Cs3AuCl2 (I4/mmm)

This crystal was modelled from Rb3AuI2 (I4/mmm) by replacing Rb by Cs, then replacing I by Cl.

Method
The geometry is from r2SCAN (our DFT code, 500 eV cutoff) under symmetry constraints. Single-point runs followed with the hybrid DD-RSH-CAM (VASP). Values from PBEsol (our DFT code) and the machine-learned potential MACE-MPA-0 follow a separate relaxation.

Computing times, on virtual CPUs of a shared AMD EPYC server
Method | k-points | One run
r2SCAN (our DFT code) | 5×5×5 | 37 s on 1 CPU
PBEsol (our DFT code) | 5×5×5 | 22 s on 1 CPU
r2SCAN+rVV10 (our DFT code) | 5×5×5 | 62 s on 1 CPU
mBEEF (VASP) | 5×5×5 | not given
DD-RSH-CAM (VASP) | 3×3×3 | not given
MACE-MPA-0 | n/a | under 1 s on 1 CPU
One run is the wall time to compute the 6-atom cell from scratch, at fixed geometry with those k-points, plus any analysis of its bands, orbitals and charges, which differs between methods. One run of DD-RSH-CAM (VASP) leaves out the run for its permittivity.

The DD-RSH-CAM k-mesh misses a band edge, which was reached by a step of 0.95 eV along the r2SCAN bands. DD-RSH-CAM is a range-separated dielectric-dependent hybrid on PBE, with full exact exchange at short range and a share 1/ε∞ at long range. Its range is here the published mean, and isn't fitted. By the cell's electronic permittivity in r2SCAN, 1/ε∞ is 36.0%.

Structure
data_Cs3AuCl2
_symmetry_space_group_name_H-M 'I4/mmm'
_symmetry_Int_Tables_number 139
_cell_length_a 5.013
_cell_length_b 5.013
_cell_length_c 21.273
_cell_angle_alpha 90
_cell_angle_beta 90
_cell_angle_gamma 90
loop_
_atom_site_label
_atom_site_fract_x
_atom_site_fract_y
_atom_site_fract_z
Cs1 0 0 0
Cs2 0 0 0.3304
Cl1 0 0 0.1664
Au1 0 0 0.5

Properties
Property | r2SCAN | DD-RSH-CAM | PBEsol | MACE-MPA-0
Band gap (eV) | 2.98 | 4.54 | 2.56 | n/a
Formation energy (eV/atom) | −1.597 | n/a | −1.385 | −1.482
Volume per atom (Å³) | 44.54 | n/a | 42.18 | 45.20
Bulk modulus (GPa) | n/a | n/a | 13 | 11
Harmonic-mean electron mass (m_e) | 0.473 | n/a | 0.432 | n/a
Harmonic-mean hole mass (m_e) | 0.80 | n/a | 0.65 | n/a

In r2SCAN the gap is direct; the valence edge is mainly Au s.

Stability
At 0 K, r2SCAN finds a vibration that is very soft or unstable, though local-orbital rev-vdW-DF2 in the program CP2K finds no imaginary vibration at the zone centre.